Relaxed structures: Cd4S3Se

Films of Cd4S3Se with (11-20) faces were cut to different thicknesses. Each has the bulk's composition, and bare surfaces. The in-plane lattice was held at the bulk's, and all atoms relaxed.

The (11-20) surface of Cd4S3Se (P3m1), 4.2 Å film, relaxed in PBE:
16
Lattice="13.8275 0 0 0 7.3463 0 0 0 15.1207" pbc="T T F"
Se 7.882 3.638 6.167
S 0.983 3.724 6.391
S 4.428 6.11 6.394
S 11.368 6.113 6.399
Cd 10.269 4.005 7.145
Cd 3.317 4.034 7.194
Cd 6.762 5.757 7.201
Cd 13.702 5.799 7.197
Cd 3.317 0.361 7.926
Cd 6.762 2.084 7.92
Cd 13.702 2.125 7.923
Cd 10.269 0.332 7.975
S 0.983 0.051 8.729
S 4.428 2.437 8.727
S 11.368 2.44 8.722
Se 7.882 7.311 8.954

The (11-20) surface of Cd4S3Se (P3m1), 6.4 Å film, relaxed in PBE:
24
Lattice="13.8275 0 0 0 7.3463 0 0 0 17.2414" pbc="T T F"
Se 7.805 3.463 6.245
S 0.899 3.538 6.422
S 4.304 6.252 6.416
S 11.324 6.264 6.42
Cd 6.684 5.723 6.831
Cd 3.262 4.062 6.909
Cd 10.238 4.082 6.883
Cd 13.686 5.732 6.905
Cd 3.586 0.02 8.621
Cd 10.621 0.037 8.621
Cd 0.144 2.436 8.621
S 4.375 2.507 8.621
Cd 7.008 2.495 8.621
S 11.341 2.534 8.621
S 0.949 7.303 8.621
Se 7.879 7.286 8.621
Cd 3.262 4.062 10.333
Cd 13.686 5.732 10.337
Cd 10.238 4.082 10.359
Cd 6.684 5.723 10.41
S 0.899 3.538 10.819
S 4.304 6.252 10.826
S 11.324 6.264 10.822
Se 7.805 3.463 10.996

The (11-20) surface of Cd4S3Se (P3m1), 8.5 Å film, relaxed in PBE:
32
Lattice="13.8275 0 0 0 7.3463 0 0 0 19.3621" pbc="T T F"
Se 7.808 3.521 6.155
S 0.884 3.596 6.401
S 4.299 6.204 6.403
S 11.308 6.203 6.42
Cd 6.67 5.716 6.93
Cd 3.225 4.062 7.032
Cd 10.204 4.052 6.999
Cd 13.654 5.742 7.048
Cd 6.924 2.462 8.414
Cd 3.533 0.031 8.507
Cd 10.546 0.039 8.515
Cd 0.101 2.426 8.499
S 4.339 2.485 8.669
S 11.332 2.494 8.663
S 0.93 7.329 8.689
Se 7.84 7.308 8.674
Se 7.84 3.634 10.688
S 0.93 3.655 10.673
S 4.339 6.158 10.693
S 11.332 6.168 10.699
Cd 10.546 3.712 10.848
Cd 3.533 3.704 10.855
Cd 0.101 6.099 10.863
Cd 6.924 6.135 10.948
Cd 3.225 0.389 12.33
Cd 13.654 2.069 12.314
Cd 10.204 0.379 12.363
Cd 6.67 2.043 12.432
S 11.308 2.53 12.942
S 4.299 2.531 12.959
S 0.884 7.269 12.961
Se 7.808 7.194 13.207

The (11-20) surface of Cd4S3Se (P3m1), 10.6 Å film, relaxed in PBE:
40
Lattice="13.8275 0 0 0 7.3463 0 0 0 21.4828" pbc="T T F"
Se 7.785 3.491 6.166
S 0.853 3.57 6.44
S 4.261 6.219 6.421
S 11.281 6.219 6.445
Cd 6.639 5.701 6.852
Cd 3.198 4.067 7.009
Cd 10.181 4.059 6.972
Cd 13.628 5.731 7.017
Cd 6.927 2.479 8.47
Cd 3.526 0.016 8.57
Cd 10.549 0.02 8.586
Cd 0.091 2.444 8.586
S 4.335 2.473 8.626
S 11.319 2.485 8.628
S 0.923 7.342 8.633
Se 7.84 7.318 8.554
Se 7.818 3.635 10.741
S 0.916 3.654 10.741
Cd 3.511 3.684 10.741
Cd 10.517 3.705 10.741
Cd 0.113 6.118 10.741
Cd 6.879 6.143 10.741
S 4.299 6.154 10.741
S 11.347 6.157 10.741
Cd 3.526 0.016 12.913
Cd 10.549 0.02 12.897
Cd 0.091 2.444 12.897
S 4.335 2.473 12.857
S 11.319 2.485 12.855
S 0.923 7.342 12.85
Se 7.84 7.318 12.929
Cd 6.927 2.479 13.012
Cd 3.198 4.067 14.474
Cd 10.181 4.059 14.511
Cd 13.628 5.731 14.466
Cd 6.639 5.701 14.631
S 0.853 3.57 15.043
S 11.281 6.219 15.038
S 4.261 6.219 15.061
Se 7.785 3.491 15.317
